Relaxed structures: MgInAlO4

A uniaxial stress strained MgInAlO4 along [1-100]. Positive strain is tensile. Indices refer to the conventional cell of the ordered crystal (R3m). The atoms and the rest of the lattice relaxed, so that the only stress is the imposed one.

MgInAlO4 (R3m), -1% uniaxial strain along [1-100], relaxed in PBE:
{"group": "Cm", "cell": {"a": 5.686, "b": 3.329, "c": 8.695, "beta": 102.48}, "sites": [["Al", "2a", 0.2116, 0, 0.6359], ["In", "2a", 0.4965, 0.5, 0.9891], ["Mg", "2a", 0.2847, 0.5, 0.3544], ["O", "2a", 0.1401, 0, 0.4146], ["O", "2a", 0.205, 0.5, 0.1178], ["O", "2a", 0.2868, 0, 0.8567], ["O", "2a", 0.3754, 0.5, 0.6314]]}

MgInAlO4 (R3m), +1% uniaxial strain along [1-100], relaxed in PBE:
{"group": "Cm", "cell": {"a": 5.801, "b": 3.304, "c": 8.668, "beta": 103.0}, "sites": [["Al", "2a", 0.2876, 0.5, 0.3641], ["In", "2a", 0.0037, 0, 0.0106], ["Mg", "2a", 0.2147, 0, 0.6447], ["O", "2a", 0.1214, 0, 0.369], ["O", "2a", 0.2154, 0.5, 0.1429], ["O", "2a", 0.2935, 0, 0.8827], ["O", "2a", 0.3638, 0.5, 0.586]]}

MgInAlO4 (R3m), +2% uniaxial strain along [1-100], relaxed in PBE:
{"group": "Cm", "cell": {"a": 5.858, "b": 3.292, "c": 8.653, "beta": 103.26}, "sites": [["Al", "2a", 0.2871, 0.5, 0.3642], ["In", "2a", 0.0038, 0, 0.0105], ["Mg", "2a", 0.2144, 0, 0.6442], ["O", "2a", 0.1199, 0, 0.3692], ["O", "2a", 0.2162, 0.5, 0.1427], ["O", "2a", 0.293, 0, 0.8829], ["O", "2a", 0.3656, 0.5, 0.5864]]}

MgInAlO4 (R3m), +2% uniaxial strain along [1-100], other dimensions held, relaxed in PBE:
{"group": "Cm", "cell": {"a": 5.858, "b": 3.316, "c": 8.691, "beta": 102.98}, "sites": [["Al", "2a", 0.2128, 0, 0.636], ["In", "2a", 0.4957, 0.5, 0.9891], ["Mg", "2a", 0.2861, 0.5, 0.3558], ["O", "2a", 0.1361, 0, 0.4143], ["O", "2a", 0.2058, 0.5, 0.1167], ["O", "2a", 0.2841, 0, 0.8572], ["O", "2a", 0.3793, 0.5, 0.6309]]}
